Relaxed structures: ZnS

The crystal structure of ZnS was changed from R3m to P63mc, zinc blende or wurtzite. The composition was held, and the atoms and the lattice relaxed within each structure's symmetry.

ZnS (R3m), relaxed in PBE+D3(BJ) (SIESTA):
{"group": "R3m", "cell": {"a": 3.826, "c": 46.933}, "sites": [["S", "3a", 0, 0, 0.05], ["S", "3a", 0, 0, 0.3167], ["S", "3a", 0, 0, 0.5167], ["S", "3a", 0, 0, 0.7833], ["S", "3a", 0, 0, 0.9166], ["Zn", "3a", 0, 0, 0], ["Zn", "3a", 0, 0, 0.2667], ["Zn", "3a", 0, 0, 0.4667], ["Zn", "3a", 0, 0, 0.7333], ["Zn", "3a", 0, 0, 0.8667]]}

ZnS (P63mc), started as P63mc, relaxed in PBE+D3(BJ) (SIESTA):
{"group": "P6_3mc", "cell": {"a": 3.826, "c": 12.521}, "sites": [["S", "2a", 0, 0, 0.1873], ["S", "2b", "1/3", "2/3", 0.4376], ["Zn", "2a", 0, 0, 0.0001], ["Zn", "2b", "1/3", "2/3", 0.25]]}

ZnS (F-43m), relaxed in PBE+D3(BJ) (SIESTA):
{"group": "F-43m", "cell": {"a": 5.413}, "sites": [["S", "4c", 0.25, 0.25, 0.25], ["Zn", "4a", 0, 0, 0]]}
